Relaxed structures: Hf3ZrS7Te

In Hf3ZrS7Te, one Zr atom in 4 was replaced by Y, Ta or Bi. All runs used one cell of 48 atoms, in which the atoms and the lattice relaxed.

Hf3ZrS7Te (P3m1), relaxed in r2SCAN+D3(BJ):
{"group": "P3m1", "cell": {"a": 3.669, "c": 24.066}, "sites": [["Hf", "1b", "1/3", "2/3", 0.5094], ["Hf", "1b", "1/3", "2/3", 0.7523], ["Hf", "1b", "1/3", "2/3", 0.9953], ["S", "1a", 0, 0, 0.0542], ["S", "1a", 0, 0, 0.5682], ["S", "1a", 0, 0, 0.8112], ["S", "1c", "2/3", "1/3", 0.178], ["S", "1c", "2/3", "1/3", 0.4502], ["S", "1c", "2/3", "1/3", 0.6933], ["S", "1c", "2/3", "1/3", 0.9364], ["Te", "1a", 0, 0, 0.3167], ["Zr", "1b", "1/3", "2/3", 0.2348]]}

Hf3ZrS7Te (P3m1), relaxed in rVV10:
{"group": "P3m1", "cell": {"a": 3.702, "c": 24.024}, "sites": [["Hf", "1c", "2/3", "1/3", 0.0053], ["Hf", "1c", "2/3", "1/3", 0.2476], ["Hf", "1c", "2/3", "1/3", 0.4899], ["S", "1a", 0, 0, 0.0652], ["S", "1a", 0, 0, 0.3076], ["S", "1a", 0, 0, 0.5502], ["S", "1a", 0, 0, 0.8234], ["S", "1b", "1/3", "2/3", 0.1878], ["S", "1b", "1/3", "2/3", 0.4301], ["S", "1b", "1/3", "2/3", 0.9453], ["Te", "1b", "1/3", "2/3", 0.6818], ["Zr", "1c", "2/3", "1/3", 0.7658]]}

Hf3ZrS7Te (P3m1), relaxed in HSE06+D3(BJ):
{"group": "P3m1", "cell": {"a": 3.632, "c": 23.173}, "sites": [["Hf", "1b", "1/3", "2/3", 0.5081], ["Hf", "1b", "1/3", "2/3", 0.752], ["Hf", "1b", "1/3", "2/3", 0.9959], ["S", "1a", 0, 0, 0.0575], ["S", "1a", 0, 0, 0.5696], ["S", "1a", 0, 0, 0.8135], ["S", "1c", "2/3", "1/3", 0.1767], ["S", "1c", "2/3", "1/3", 0.4463], ["S", "1c", "2/3", "1/3", 0.6903], ["S", "1c", "2/3", "1/3", 0.9343], ["Te", "1a", 0, 0, 0.3199], ["Zr", "1b", "1/3", "2/3", 0.2358]]}

Y substituting for Zr in Hf3ZrS7Te (P3m1), 1 in 4, relaxed in r2SCAN+D3(BJ):
{"group": "P3m1", "cell": {"a": 7.36, "c": 24.149}, "sites": [["Hf", "1a", 0, 0, 0.0056], ["Hf", "1a", 0, 0, 0.2475], ["Hf", "1a", 0, 0, 0.4894], ["Hf", "3d", 0, 0.5, 0.0057], ["Hf", "3d", 0.5, 0, 0.2475], ["Hf", "3d", 0.5, 0, 0.4893], ["S", "1b", "1/3", "2/3", 0.189], ["S", "1b", "1/3", "2/3", 0.4308], ["S", "1b", "1/3", "2/3", 0.9475], ["S", "1c", "2/3", "1/3", 0.0643], ["S", "1c", "2/3", "1/3", 0.306], ["S", "1c", "2/3", "1/3", 0.5478], ["S", "1c", "2/3", "1/3", 0.8213], ["S", "3d", 0.1665, 0.333, 0.0642], ["S", "3d", 0.1667, 0.3333, 0.306], ["S", "3d", 0.1668, 0.3335, 0.548], ["S", "3d", 0.1761, 0.3523, 0.8242], ["S", "3d", 0.3331, 0.1665, 0.4309], ["S", "3d", 0.3333, 0.1667, 0.189], ["S", "3d", 0.3336, 0.1668, 0.9471], ["Te", "1b", "1/3", "2/3", 0.6829], ["Te", "3d", 0.3397, 0.1699, 0.682], ["Y", "1a", 0, 0, 0.7691], ["Zr", "3d", 0.0018, 0.5009, 0.7658]]}

Y substituting for Zr in Hf3ZrS7Te (P3m1), 1 in 4, relaxed in rVV10:
{"group": "P3m1", "cell": {"a": 7.434, "c": 24.064}, "sites": [["Hf", "1a", 0, 0, 0.0059], ["Hf", "1a", 0, 0, 0.2475], ["Hf", "1a", 0, 0, 0.489], ["Hf", "3d", 0, 0.5, 0.0061], ["Hf", "3d", 0.5, 0, 0.2475], ["Hf", "3d", 0.5, 0, 0.4887], ["S", "1b", "1/3", "2/3", 0.188], ["S", "1b", "1/3", "2/3", 0.4293], ["S", "1b", "1/3", "2/3", 0.9469], ["S", "1c", "2/3", "1/3", 0.0657], ["S", "1c", "2/3", "1/3", 0.307], ["S", "1c", "2/3", "1/3", 0.5483], ["S", "1c", "2/3", "1/3", 0.8224], ["S", "3d", 0.1665, 0.3329, 0.0656], ["S", "3d", 0.1667, 0.3333, 0.307], ["S", "3d", 0.1668, 0.3336, 0.5486], ["S", "3d", 0.1758, 0.3517, 0.8253], ["S", "3d", 0.333, 0.1665, 0.4294], ["S", "3d", 0.3333, 0.1667, 0.188], ["S", "3d", 0.3336, 0.1668, 0.9465], ["Te", "1b", "1/3", "2/3", 0.6816], ["Te", "3d", 0.3396, 0.1698, 0.6807], ["Y", "1a", 0, 0, 0.7695], ["Zr", "3d", 0.0017, 0.5009, 0.7663]]}

Y substituting for Zr in Hf3ZrS7Te (P3m1), 1 in 4, relaxed in HSE06+D3(BJ):
{"group": "P3m1", "cell": {"a": 7.28, "c": 23.296}, "sites": [["Hf", "1a", 0, 0, 0.0048], ["Hf", "1a", 0, 0, 0.2478], ["Hf", "1a", 0, 0, 0.4906], ["Hf", "3d", 0, 0.5, 0.0052], ["Hf", "3d", 0.5, 0, 0.2478], ["Hf", "3d", 0.5, 0, 0.4903], ["S", "1b", "1/3", "2/3", 0.1867], ["S", "1b", "1/3", "2/3", 0.4293], ["S", "1b", "1/3", "2/3", 0.9445], ["S", "1c", "2/3", "1/3", 0.0663], ["S", "1c", "2/3", "1/3", 0.3089], ["S", "1c", "2/3", "1/3", 0.5514], ["S", "1c", "2/3", "1/3", 0.8227], ["S", "3d", 0.1664, 0.3328, 0.0662], ["S", "3d", 0.1667, 0.3333, 0.3089], ["S", "3d", 0.1668, 0.3336, 0.5517], ["S", "3d", 0.1767, 0.3534, 0.8256], ["S", "3d", 0.333, 0.1665, 0.4294], ["S", "3d", 0.3333, 0.1667, 0.1867], ["S", "3d", 0.3338, 0.1669, 0.9439], ["Te", "1b", "1/3", "2/3", 0.6795], ["Te", "3d", 0.3387, 0.1693, 0.6789], ["Y", "1a", 0, 0, 0.769], ["Zr", "3d", 0.0016, 0.5008, 0.7648]]}

Ta substituting for Zr in Hf3ZrS7Te (P3m1), 1 in 4, relaxed in r2SCAN+D3(BJ):
{"group": "P3m1", "cell": {"a": 7.302, "c": 24.067}, "sites": [["Hf", "1a", 0, 0, 0.0045], ["Hf", "1a", 0, 0, 0.2477], ["Hf", "1a", 0, 0, 0.491], ["Hf", "3d", 0, 0.5, 0.2477], ["Hf", "3d", 0, 0.5, 0.4911], ["Hf", "3d", 0.5, 0, 0.0042], ["S", "1b", "1/3", "2/3", 0.1885], ["S", "1b", "1/3", "2/3", 0.432], ["S", "1b", "1/3", "2/3", 0.9446], ["S", "1c", "2/3", "1/3", 0.0634], ["S", "1c", "2/3", "1/3", 0.307], ["S", "1c", "2/3", "1/3", 0.5508], ["S", "1c", "2/3", "1/3", 0.8238], ["S", "3d", 0.1586, 0.3172, 0.8209], ["S", "3d", 0.1666, 0.3332, 0.5508], ["S", "3d", 0.1667, 0.3333, 0.307], ["S", "3d", 0.1669, 0.3337, 0.0635], ["S", "3d", 0.3329, 0.1665, 0.945], ["S", "3d", 0.3333, 0.1667, 0.1885], ["S", "3d", 0.3335, 0.1667, 0.432], ["Ta", "1a", 0, 0, 0.7615], ["Te", "1b", "1/3", "2/3", 0.6838], ["Te", "3d", 0.331, 0.1655, 0.684], ["Zr", "3d", 0.5001, 0.0003, 0.7658]]}

Ta substituting for Zr in Hf3ZrS7Te (P3m1), 1 in 4, relaxed in rVV10:
{"group": "P3m1", "cell": {"a": 7.378, "c": 23.993}, "sites": [["Hf", "1a", 0, 0, 0.005], ["Hf", "1a", 0, 0, 0.2477], ["Hf", "1a", 0, 0, 0.4905], ["Hf", "3d", 0, 0.5, 0.2477], ["Hf", "3d", 0, 0.5, 0.4906], ["Hf", "3d", 0.5, 0, 0.0046], ["S", "1b", "1/3", "2/3", 0.1875], ["S", "1b", "1/3", "2/3", 0.4306], ["S", "1b", "1/3", "2/3", 0.944], ["S", "1c", "2/3", "1/3", 0.0648], ["S", "1c", "2/3", "1/3", 0.308], ["S", "1c", "2/3", "1/3", 0.5514], ["S", "1c", "2/3", "1/3", 0.8248], ["S", "3d", 0.1591, 0.3182, 0.8221], ["S", "3d", 0.1666, 0.3332, 0.5513], ["S", "3d", 0.1667, 0.3333, 0.308], ["S", "3d", 0.1669, 0.3338, 0.0649], ["S", "3d", 0.3329, 0.1664, 0.9444], ["S", "3d", 0.3333, 0.1667, 0.1875], ["S", "3d", 0.3335, 0.1668, 0.4305], ["Ta", "1a", 0, 0, 0.7621], ["Te", "1b", "1/3", "2/3", 0.6824], ["Te", "3d", 0.3313, 0.1656, 0.6826], ["Zr", "3d", 0.5001, 0.0002, 0.7663]]}

Ta substituting for Zr in Hf3ZrS7Te (P3m1), 1 in 4, relaxed in HSE06+D3(BJ):
{"group": "P3m1", "cell": {"a": 7.219, "c": 23.207}, "sites": [["Hf", "1a", 0, 0, 0.004], ["Hf", "1a", 0, 0, 0.248], ["Hf", "1a", 0, 0, 0.4922], ["Hf", "3d", 0.0001, 0.5, 0.4923], ["Hf", "3d", 0.5, 0, 0.248], ["Hf", "3d", 0.5, 0, 0.0035], ["S", "1b", "1/3", "2/3", 0.1861], ["S", "1b", "1/3", "2/3", 0.4306], ["S", "1b", "1/3", "2/3", 0.9412], ["S", "1c", "2/3", "1/3", 0.0654], ["S", "1c", "2/3", "1/3", 0.31], ["S", "1c", "2/3", "1/3", 0.5548], ["S", "1c", "2/3", "1/3", 0.8252], ["S", "3d", 0.1587, 0.3174, 0.8224], ["S", "3d", 0.1666, 0.3331, 0.5547], ["S", "3d", 0.1667, 0.3333, 0.31], ["S", "3d", 0.167, 0.334, 0.0656], ["S", "3d", 0.3326, 0.1663, 0.9417], ["S", "3d", 0.3333, 0.1667, 0.1861], ["S", "3d", 0.3336, 0.1668, 0.4305], ["Ta", "1a", 0, 0, 0.7603], ["Te", "1b", "1/3", "2/3", 0.6806], ["Te", "3d", 0.3317, 0.1659, 0.6807], ["Zr", "3d", 0.5, 0, 0.765]]}

Bi substituting for Zr in Hf3ZrS7Te (P3m1), 1 in 4, relaxed in r2SCAN+D3(BJ):
{"group": "P3m1", "cell": {"a": 7.378, "c": 24.168}, "sites": [["Bi", "1a", 0, 0, 0.7612], ["Hf", "1a", 0, 0, 0.0058], ["Hf", "1a", 0, 0, 0.2474], ["Hf", "1a", 0, 0, 0.489], ["Hf", "3d", 0.0002, 0.5001, 0.4886], ["Hf", "3d", 0.5, 0, 0.2474], ["Hf", "3d", 0.5, 0, 0.0061], ["S", "1b", "1/3", "2/3", 0.1891], ["S", "1b", "1/3", "2/3", 0.4304], ["S", "1b", "1/3", "2/3", 0.948], ["S", "1c", "2/3", "1/3", 0.0644], ["S", "1c", "2/3", "1/3", 0.3058], ["S", "1c", "2/3", "1/3", 0.547], ["S", "1c", "2/3", "1/3", 0.8224], ["S", "3d", 0.1665, 0.3329, 0.0643], ["S", "3d", "1/6", 0.3333, 0.3057], ["S", "3d", 0.1669, 0.3337, 0.5473], ["S", "3d", 0.1781, 0.3563, 0.8256], ["S", "3d", 0.333, 0.1665, 0.4306], ["S", "3d", 0.3333, 0.1667, 0.1891], ["S", "3d", 0.3336, 0.1668, 0.9477], ["Te", "1b", "1/3", "2/3", 0.6842], ["Te", "3d", 0.3533, 0.1767, 0.6815], ["Zr", "3d", 0.0033, 0.5017, 0.768]]}

Bi substituting for Zr in Hf3ZrS7Te (P3m1), 1 in 4, relaxed in rVV10:
{"group": "P3m1", "cell": {"a": 7.455, "c": 24.084}, "sites": [["Bi", "1a", 0, 0, 0.7619], ["Hf", "1a", 0, 0, 0.0063], ["Hf", "1a", 0, 0, 0.2473], ["Hf", "1a", 0, 0, 0.4884], ["Hf", "3d", 0.0003, 0.5002, 0.4879], ["Hf", "3d", 0.5, 0, 0.2473], ["Hf", "3d", 0.5, 0.0001, 0.0066], ["S", "1b", "1/3", "2/3", 0.1881], ["S", "1b", "1/3", "2/3", 0.4287], ["S", "1b", "1/3", "2/3", 0.9476], ["S", "1c", "2/3", "1/3", 0.0659], ["S", "1c", "2/3", "1/3", 0.3067], ["S", "1c", "2/3", "1/3", 0.5474], ["S", "1c", "2/3", "1/3", 0.8234], ["S", "3d", 0.1664, 0.3328, 0.0658], ["S", "3d", 0.1667, 0.3333, 0.3067], ["S", "3d", 0.1669, 0.3337, 0.5477], ["S", "3d", 0.1793, 0.3585, 0.8272], ["S", "3d", 0.333, 0.1665, 0.429], ["S", "3d", 0.3333, 0.1667, 0.1881], ["S", "3d", 0.3337, 0.1669, 0.9471], ["Te", "1b", "1/3", "2/3", 0.6827], ["Te", "3d", 0.3536, 0.1768, 0.6798], ["Zr", "3d", 0.0035, 0.5017, 0.7685]]}

Bi substituting for Zr in Hf3ZrS7Te (P3m1), 1 in 4, relaxed in HSE06+D3(BJ):
{"group": "P3m1", "cell": {"a": 7.299, "c": 23.299}, "sites": [["Bi", "1a", 0, 0, 0.7618], ["Hf", "1a", 0, 0, 0.005], ["Hf", "1a", 0, 0, 0.2476], ["Hf", "1a", 0, 0, 0.4902], ["Hf", "3d", 0.0003, 0.5002, 0.4896], ["Hf", "3d", 0.5, 0, 0.2476], ["Hf", "3d", 0.5, 0, 0.0055], ["S", "1b", "1/3", "2/3", 0.1868], ["S", "1b", "1/3", "2/3", 0.4288], ["S", "1b", "1/3", "2/3", 0.945], ["S", "1c", "2/3", "1/3", 0.0665], ["S", "1c", "2/3", "1/3", 0.3086], ["S", "1c", "2/3", "1/3", 0.5506], ["S", "1c", "2/3", "1/3", 0.8238], ["S", "3d", 0.1663, 0.3327, 0.0663], ["S", "3d", 0.1667, 0.3333, 0.3086], ["S", "3d", 0.1669, 0.3339, 0.551], ["S", "3d", 0.1789, 0.3578, 0.8271], ["S", "3d", 0.3328, 0.1664, 0.4291], ["S", "3d", 0.3333, 0.1667, 0.1868], ["S", "3d", 0.3338, 0.1669, 0.9444], ["Te", "1b", "1/3", "2/3", 0.6808], ["Te", "3d", 0.3517, 0.1759, 0.6785], ["Zr", "3d", 0.003, 0.5015, 0.767]]}
